Relaxed structures: CaInAl2As

One point defect at a time was put into CaInAl2As: Al vacancy (4-fold site); As-on-Ca antisite. The perfect cell has 30 atoms. Its lattice was held, and the atoms relaxed.

A neutral Al vacancy (4-fold site) in CaInAl2As (P3m1), 30-atom cell, relaxed in PBE (VASP):
{"group": "P31m", "cell": {"a": 7.584, "c": 14.793}, "sites": [["Al", "1a", 0, 0, 0.3034], ["Al", "2b", "1/3", "2/3", 0.309], ["Al", "2b", "1/3", "2/3", 0.8209], ["Al", "3c", 0, 0.3141, 0.6877], ["Al", "3c", 0, 0.3265, 0.1874], ["As", "1a", 0, 0, 0.122], ["As", "1a", 0, 0, 0.61], ["As", "2b", "1/3", "2/3", 0.1276], ["As", "2b", "1/3", "2/3", 0.6354], ["Ca", "3c", 0, 0.6329, 0.0035], ["Ca", "3c", 0, 0.6611, 0.5041], ["In", "3c", 0, 0.2575, 0.8685], ["In", "3c", 0, 0.3306, 0.3724]]}

A neutral As-on-Ca antisite in CaInAl2As (P3m1), 30-atom cell, relaxed in PBE (VASP):
{"group": "P31m", "cell": {"a": 7.584, "c": 14.793}, "sites": [["Al", "3c", 0, 0.3404, 0.8055], ["Al", "3c", 0, 0.3614, 0.3098], ["Al", "3c", 0, 0.6705, 0.687], ["Al", "3c", 0, 0.702, 0.1896], ["As", "1a", 0, 0, 0.4829], ["As", "3c", 0, 0.3372, 0.6227], ["As", "3c", 0, 0.3564, 0.1317], ["Ca", "1a", 0, 0, 0.011], ["Ca", "2b", "1/3", "2/3", 0.0057], ["Ca", "2b", "1/3", "2/3", 0.501], ["In", "3c", 0, 0.6753, 0.8739], ["In", "3c", 0, 0.6984, 0.3774]]}
